Relaxed structures: TaWN2

One point defect at a time was put into TaWN2: Ta vacancy; W vacancy. The perfect cell has 36 atoms. Its lattice was held, and the atoms relaxed.

A neutral Ta vacancy in TaWN2 (P-6m2), 36-atom cell, relaxed in PBEsol (VASP):
{"group": "R3m", "cell": {"a": 8.658, "c": 17.241}, "sites": [["N", "9b", 0.2201, 0.11, 0.4151], ["N", "9b", 0.2205, 0.441, 0.7491], ["N", "9b", 0.2206, 0.4411, 0.5891], ["N", "9b", 0.2207, 0.4415, 0.4112], ["N", "9b", 0.2212, 0.1106, 0.5848], ["N", "9b", 0.2212, 0.4424, 0.9173], ["Ta", "3a", 0, 0, 0.1653], ["Ta", "3a", 0, 0, 0.5015], ["Ta", "18c", 0.003, 0.3354, 0.5], ["W", "3a", 0, 0, 0.3327], ["W", "3a", 0, 0, 0.6717], ["W", "3a", 0, 0, 0.9963], ["W", "18c", 0.0001, 0.3345, 0.9999]]}
